Nd2Mn3Sb3O14 (C2/m)

The starting structure is Materials Project mp-1220485.

VASP relaxed the atoms and the lattice in PBE+U, with PBE PAW potentials (O, Mn_pv, Sb, Nd_3), a 520 eV cutoff, Gaussian smearing of 0.05 eV, U = 3.9 eV on Mn d and 4×4×4 k-points along the computed cell's own vectors. r2SCAN was run once at that geometry, with no U, from the same starting spins. The spins are collinear and spin–orbit coupling is left out, so no moment has an orbital part. An atom's moment is the part within a sphere round it, so the atoms' moments needn't add up to the cell's. In a test, such moments on V to Ni lay typically 0.2 to 0.4 μB from measured ordered moments. In a test, a search of spin orders like the one below ended with antiparallel spins for three in four known antiferromagnets, and with parallel ones for seven in eight ferromagnets.

Computing times, on virtual CPUs of a shared server
Method | k-points | Work | Runs | Total CPU time
PBE+U (VASP) | 4×4×4 | 1 cell of 22 atoms, relaxed | 6 | 3.8 h
r2SCAN (VASP) | 4×4×4 | 1 cell of 22 atoms, fixed geometry | 1 | 71 min
A total includes any relaxation, mostly from another method's geometry, and further runs for band edges, spin states, other properties or references, whose cells and meshes can differ.

The 4f electrons of Nd are frozen in the core, as in Nd³⁺, so no computed moment includes theirs. By Hund's rules the free ion has 3.27 μB, from spin and orbit together, and a crystal's field can lower that. The PBE+U formation energy is against the pure elements, each relaxed by the same method but with no U on Mn. It includes the fitted corrections of Wang et al. (2021) that the Materials Project uses: −0.687 eV for each O and −1.668 eV for each Mn. In a test on known compounds, such values lay typically 0.05 eV per atom from measured enthalpies, and over 0.18 in one case of ten. It doesn't show whether the crystal is stable against other compounds.

The crystal is monoclinic (C2/m). Its 22-atom cell in JSON:
{"lattice_angstrom": [[6.2323, -3.7229, 0.0067], [6.2323, 3.7229, 0.0067], [-4.1404, 0.0, 6.0792]], "species": ["O", "O", "O", "O", "O", "O", "O", "O", "O", "O", "O", "O", "O", "O", "Mn", "Mn", "Mn", "Sb", "Sb", "Sb", "Nd", "Nd"], "fractional": [[0.1084, 0.1084, 0.8603], [0.8916, 0.8916, 0.1397], [0.4111, 0.4111, 0.1488], [0.8255, 0.8255, 0.5597], [0.8232, 0.4327, 0.5848], [0.4168, 0.8283, 0.1758], [0.8283, 0.4168, 0.1758], [0.4327, 0.8232, 0.5848], [0.5889, 0.5889, 0.8512], [0.1745, 0.1745, 0.4403], [0.1768, 0.5673, 0.4152], [0.5832, 0.1717, 0.8242], [0.1717, 0.5832, 0.8242], [0.5673, 0.1768, 0.4152], [0.5, 0.5, 0.5], [0.0, 0.0, 0.0], [0.0, 0.0, 0.5], [0.5, 0.5, 0.0], [0.0, 0.5, 0.5], [0.5, 0.0, 0.5], [0.5, 0.0, 0.0], [0.0, 0.5, 0.0]]}

Spin moments in μB, without the 4f electrons of Nd, in the same order of atoms:
PBE+U: 0.00 0.00 0.04 0.00 −0.04 0.02 0.02 −0.04 0.04 0.00 −0.04 0.02 0.02 −0.04 3.87 4.63 −4.65 0.01 0.01 0.01 0.00 0.00
r2SCAN: 0.00 0.00 0.05 0.00 −0.03 0.02 0.02 −0.03 0.05 0.00 −0.03 0.02 0.02 −0.03 3.75 4.56 −4.58 0.01 0.01 0.01 0.00 0.00

Net spin moment of the 22-atom cell, without the 4f electrons of Nd: PBE+U gives 4.00 μB, r2SCAN gives 4.00 μB
Formation energy: PBE+U gives −2.448 eV/atom
Volume: PBE+U gives 12.83 Å³ per atom

In PBE+U the state given has antiparallel spins that don't cancel, and a gap at the computed k-points. Its spins started with sizes of 5 μB on Mn. The crystal was first relaxed from a start with parallel spins, and two other patterns of signs were then tried at that geometry. The lower lay 2 meV per atom of Mn below the first state, so it was relaxed in its turn and is the one given. The first had parallel spins, with a net moment of 14.00 μB for this cell. So small a difference leaves the true order open. The relaxation kept the symmetry of the atoms and their starting spins. Any distortions of under 0.02 Å were then averaged out.